Relaxed structures: HfTiV2O8

Biaxial strain was applied to HfTiV2O8 in the (001) plane. Positive strain is tensile. Indices refer to the conventional cell of the ordered crystal (P2). The atoms and the rest of the lattice relaxed, so that the only stress is the imposed one.

HfTiV2O8 (P2), -1.6% biaxial strain in the (001) plane, spin-polarized, relaxed in PBE (VASP):
{"group": "P2", "cell": {"a": 5.343, "b": 5.355, "c": 5.63, "beta": 118.1}, "sites": [["Hf", "1d", 0.5, 0.7526, 0.5], ["O", "2e", 0.1908, 0.0157, 0.3959], ["O", "2e", 0.2035, 0.2429, 0.9062], ["O", "2e", 0.2858, 0.7473, 0.0763], ["O", "2e", 0.2888, 0.492, 0.5961], ["Ti", "1c", 0.5, 0.4967, 0], ["V", "1a", 0, 0.0034, 0], ["V", "1b", 0, 0.2515, 0.5]]}

HfTiV2O8 (P2), -0.8% biaxial strain in the (001) plane, spin-polarized, relaxed in PBE (VASP):
{"group": "P2", "cell": {"a": 5.387, "b": 5.399, "c": 5.596, "beta": 118.62}, "sites": [["Hf", "1d", 0.5, 0.7519, 0.5], ["O", "2e", 0.1924, 0.0152, 0.3984], ["O", "2e", 0.2038, 0.243, 0.9075], ["O", "2e", 0.2844, 0.7474, 0.0728], ["O", "2e", 0.288, 0.4918, 0.5934], ["Ti", "1c", 0.5, 0.4979, 0], ["V", "1a", 0, 0.0041, 0], ["V", "1b", 0, 0.2512, 0.5]]}

HfTiV2O8 (P2), +0.8% biaxial strain in the (001) plane, spin-polarized, relaxed in PBE (VASP):
{"group": "P2", "cell": {"a": 5.474, "b": 5.486, "c": 5.537, "beta": 119.61}, "sites": [["Hf", "1b", 0, 0.2503, 0.5], ["O", "2e", 0.2067, 0.9863, 0.4027], ["O", "2e", 0.2157, 0.2531, 0.9335], ["O", "2e", 0.2945, 0.757, 0.0907], ["O", "2e", 0.3022, 0.5087, 0.5888], ["Ti", "1c", 0.5, 0.497, 0], ["V", "1a", 0, 0.9924, 0], ["V", "1d", 0.5, 0.7502, 0.5]]}

HfTiV2O8 (P2), +1.6% biaxial strain in the (001) plane, spin-polarized, relaxed in PBE (VASP):
{"group": "P2", "cell": {"a": 5.505, "b": 5.529, "c": 5.515, "beta": 119.92}, "sites": [["Hf", "1c", 0.5, 0.2521, 0], ["O", "2e", 0.1978, 0.9877, 0.7934], ["O", "2e", 0.203, 0.7569, 0.2932], ["O", "2e", 0.2817, 0.2534, 0.2182], ["O", "2e", 0.2862, 0.5093, 0.6994], ["Ti", "1d", 0.5, 0.4927, 0.5], ["V", "1a", 0, 0.9892, 0], ["V", "1b", 0, 0.7514, 0.5]]}

HfTiV2O8 (P2), +1.6% biaxial strain in the (001) plane, other dimensions held, spin-polarized, relaxed in PBE (VASP):
{"group": "P2", "cell": {"a": 5.517, "b": 5.529, "c": 5.587, "beta": 119.52}, "sites": [["Hf", "1d", 0.5, 0.7475, 0.5], ["O", "2e", 0.196, 0.012, 0.4003], ["O", "2e", 0.1999, 0.2422, 0.906], ["O", "2e", 0.285, 0.7459, 0.0692], ["O", "2e", 0.2884, 0.4904, 0.5919], ["Ti", "1c", 0.5, 0.51, 0], ["V", "1a", 0, 0.0136, 0], ["V", "1b", 0, 0.2479, 0.5]]}
